Relaxed structures: Hf3ZrO8

One point defect at a time was put into Hf3ZrO8: O vacancy (next to 2 Hf); Zr-on-Hf antisite (site 1 of 2); Cu interstitial. The perfect cell has 24 atoms. Its lattice was held, and the atoms relaxed.

A neutral O vacancy (next to 2 Hf) in Hf3ZrO8 (I-42m), 24-atom cell, relaxed in PBE (Quantum ESPRESSO):
23
Lattice="2.5507 2.5507 -5.2506 2.5507 2.5507 5.2506 5.1015 -5.1015 0" pbc="T T T"
O 6.355 -1.262 -3.643
O 3.84 1.254 -3.643
Hf 7.692 -0.038 -2.581
Hf 5.063 2.591 -2.581
O 3.835 -1.266 -1.623
O 1.288 1.288 -1.581
O 6.383 1.281 -1.633
O 6.475 -1.237 -1.03
O 3.864 1.374 -1.03
Zr 5.107 0.005 -0.025
Hf 2.525 2.525 0.04
Hf 7.644 2.542 0.004
Zr 5.088 5.088 -0.003
O 3.832 -1.27 0.953
O 6.37 1.269 1.03
O 3.822 3.822 0.991
O 1.265 1.265 1.119
O 6.393 -1.291 1.605
O 3.81 1.292 1.605
Hf 7.651 -0.002 2.599
Hf 5.099 2.549 2.599
O 6.335 -1.33 4.217
O 3.771 1.234 4.217

A neutral Zr-on-Hf antisite (site 1 of 2) in Hf3ZrO8 (I-42m), 24-atom cell, relaxed in PBE (Quantum ESPRESSO):
24
Lattice="2.5507 2.5507 -5.2506 2.5507 2.5507 5.2506 5.1015 -5.1015 0" pbc="T T T"
O 6.358 -1.263 -3.651
O 3.841 1.258 -3.649
Hf 2.551 0 -2.617
O 6.389 -3.807 -1.603
O 3.814 -1.295 -1.603
O 8.911 -1.291 -1.598
O 6.394 1.291 -1.598
O 6.378 -1.27 -1.033
O 3.815 1.26 -1.022
Zr 5.099 -5.099 0
Hf 2.553 -2.553 0
Hf 7.65 -2.549 0
Zr 5.104 -0.002 0
O 6.361 -3.814 1.026
O 3.842 -1.287 1.026
O 6.372 1.276 1.029
O 3.831 3.825 1.029
O 6.396 -1.288 1.6
O 3.811 1.292 1.602
Hf 5.101 -2.551 2.618
Zr 2.551 0 2.626
Hf 7.652 0 2.624
O 6.375 -1.281 4.218
O 3.838 1.291 4.228

A neutral Cu interstitial in Hf3ZrO8 (I-42m), 24-atom cell, spin-polarized, relaxed in PBE (Quantum ESPRESSO):
25
Lattice="2.5507 2.5507 -5.2506 2.5507 2.5507 5.2506 5.1015 -5.1015 0" pbc="T T T"
O 3.849 1.352 -3.779
O 6.426 -1.485 -3.489
Hf 5.101 2.551 -2.582
Hf 5.101 -2.551 -2.365
O 8.8 -1.332 -1.623
O 3.732 -1.231 -1.576
O 1.369 1.231 -1.576
O 6.504 1.332 -1.623
O 3.964 1.283 -1.242
O 6.273 -1.386 -0.853
Hf 2.663 2.375 -0.122
Zr 4.926 -0.055 0.055
Cu 7.652 0 0.145
Zr 0.175 0.055 0.055
O 6.284 1.44 0.962
O 3.919 3.661 0.962
O 6.344 -3.617 1.088
O 3.859 -1.485 1.088
O 3.803 1.199 1.472
O 6.328 -1.066 1.762
Hf 5.101 2.551 2.442
Hf 5.101 -2.551 2.514
O 3.688 1.267 4.009
O 6.48 -1.165 4.398
Hf 4.989 0.176 5.129
